Relaxed structures: TiCo4Al3

In TiCo4Al3 at 9 GPa, every Al atom was replaced by Cu, Ir or Pt. Each began in the structure of TiCo4Al3, and the atoms and the lattice relaxed at 9 GPa within its symmetry.

TiCo4Al3 (I4/mmm), at 9 GPa, spin-polarized, relaxed in PBEsol (VASP):
{"group": "I4/mmm", "cell": {"a": 3.975, "c": 11.242}, "sites": [["Al", "2b", 0, 0, 0.5], ["Al", "4e", 0, 0, 0.2515], ["Co", "8g", 0, 0.5, 0.126], ["Ti", "2a", 0, 0, 0]]}

TiCo4Al3 (I4/mmm), at 9 GPa, spin-polarized, relaxed in GAM (VASP):
{"group": "I4/mmm", "cell": {"a": 4.001, "c": 11.377}, "sites": [["Al", "2b", 0, 0, 0.5], ["Al", "4e", 0, 0, 0.2513], ["Co", "8g", 0, 0.5, 0.1267], ["Ti", "2a", 0, 0, 0]]}

TiCo4Cu3 (I4/mmm), at 9 GPa, spin-polarized, relaxed in r2SCAN (VASP) (doubtful):
{"group": "I4/mmm", "cell": {"a": 3.49, "c": 14.731}, "sites": [["Co", "8g", 0, 0.5, 0.1271], ["Cu", "2b", 0, 0, 0.5], ["Cu", "4e", 0, 0, 0.2503], ["Ti", "2a", 0, 0, 0]]}

TiCo4Cu3 (I4/mmm), at 9 GPa, spin-polarized, relaxed in PBEsol (VASP):
{"group": "I4/mmm", "cell": {"a": 3.522, "c": 13.874}, "sites": [["Co", "8g", 0, 0.5, 0.1263], ["Cu", "2b", 0, 0, 0.5], ["Cu", "4e", 0, 0, 0.2515], ["Ti", "2a", 0, 0, 0]]}

TiCo4Cu3 (I4/mmm), at 9 GPa, spin-polarized, relaxed in GAM (VASP) (doubtful):
{"group": "I4/mmm", "cell": {"a": 3.548, "c": 14.649}, "sites": [["Co", "8g", 0, 0.5, 0.1264], ["Cu", "2b", 0, 0, 0.5], ["Cu", "4e", 0, 0, 0.2512], ["Ti", "2a", 0, 0, 0]]}

TiCo4Ir3 (I4/mmm), at 9 GPa, spin-polarized, relaxed in r2SCAN (VASP) (doubtful):
{"group": "I4/mmm", "cell": {"a": 4.135, "c": 11.775}, "sites": [["Co", "8g", 0, 0.5, 0.125], ["Ir", "2b", 0, 0, 0.5], ["Ir", "4e", 0, 0, 0.2513], ["Ti", "2a", 0, 0, 0]]}

TiCo4Ir3 (I4/mmm), at 9 GPa, spin-polarized, relaxed in GAM (VASP) (doubtful):
{"group": "I4/mmm", "cell": {"a": 4.154, "c": 11.672}, "sites": [["Co", "8g", 0, 0.5, 0.1237], ["Ir", "2b", 0, 0, 0.5], ["Ir", "4e", 0, 0, 0.2518], ["Ti", "2a", 0, 0, 0]]}

TiCo4Pt3 (I4/mmm), at 9 GPa, spin-polarized, relaxed in r2SCAN (VASP) (doubtful):
{"group": "I4/mmm", "cell": {"a": 3.698, "c": 14.932}, "sites": [["Co", "8g", 0, 0.5, 0.1256], ["Pt", "2b", 0, 0, 0.5], ["Pt", "4e", 0, 0, 0.2511], ["Ti", "2a", 0, 0, 0]]}

TiCo4Pt3 (I4/mmm), at 9 GPa, spin-polarized, relaxed in PBEsol (VASP):
{"group": "I4/mmm", "cell": {"a": 3.691, "c": 14.328}, "sites": [["Co", "8g", 0, 0.5, 0.1244], ["Pt", "2b", 0, 0, 0.5], ["Pt", "4e", 0, 0, 0.2513], ["Ti", "2a", 0, 0, 0]]}

TiCo4Pt3 (I4/mmm), at 9 GPa, spin-polarized, relaxed in GAM (VASP) (doubtful):
{"group": "I4/mmm", "cell": {"a": 3.742, "c": 14.716}, "sites": [["Co", "8g", 0, 0.5, 0.1253], ["Pt", "2b", 0, 0, 0.5], ["Pt", "4e", 0, 0, 0.2512], ["Ti", "2a", 0, 0, 0]]}
